Relaxed structures: HfTiC2

One point defect at a time was put into HfTiC2: C vacancy; Ti vacancy; N interstitial. The perfect cell has 28 atoms. Its lattice was held, and the atoms relaxed.

A neutral Ti vacancy in HfTiC2 (R-3m), 28-atom cell, relaxed in PBE (Quantum ESPRESSO):
{"group": "R-3", "cell": {"a": 8.437, "c": 15.542}, "sites": [["C", "6c", 0, 0, 0.2514], ["C", "18f", 0.0447, 0.808, 0.4119], ["C", "18f", 0.0507, 0.7988, 0.9191], ["Hf", "3b", 0, 0, 0.5], ["Hf", "18f", 0.0501, 0.8142, 0.1628], ["Ti", "18f", 0.0483, 0.8095, 0.6667]]}

A neutral N interstitial in HfTiC2 (R-3m), 28-atom cell, relaxed in PBE (Quantum ESPRESSO):
29
Lattice="-3.189 -3.6823 -5.1806 4.7834 -0.9206 -5.1806 1.5945 -4.6029 5.1806" pbc="T T T"
C 1.686 -4.601 -6.429
Ti 1.946 -6.363 -5.216
Ti 0.048 -3.621 -5.224
Ti 3.208 -3.632 -5.18
C 0.069 -5.578 -4.121
C -1.525 -2.768 -3.976
C 1.641 -2.76 -3.958
C 1.781 -8.333 -3.916
C 3.275 -5.477 -3.915
C 4.783 -2.748 -3.945
Hf 0.062 -7.392 -2.644
Hf 3.258 -7.353 -2.585
Hf -1.54 -4.595 -2.636
Hf 1.651 -4.6 -2.591
Hf 4.855 -4.591 -2.572
Hf 0.026 -1.83 -2.617
Hf 3.234 -1.795 -2.606
C -1.483 -6.429 -1.268
C 0.018 -3.684 -1.292
C 1.654 -6.443 -1.24
C 4.817 -6.419 -1.218
C 1.628 -0.913 -1.241
C 3.224 -3.563 -1.088
Ti 1.36 -2.7 -0.054
Ti -1.545 -8.249 -0.006
Ti 0.097 -5.524 -0.011
Ti 3.243 -5.536 0.029
N 3.248 -3.185 0.317
C 1.521 -4.64 1.265
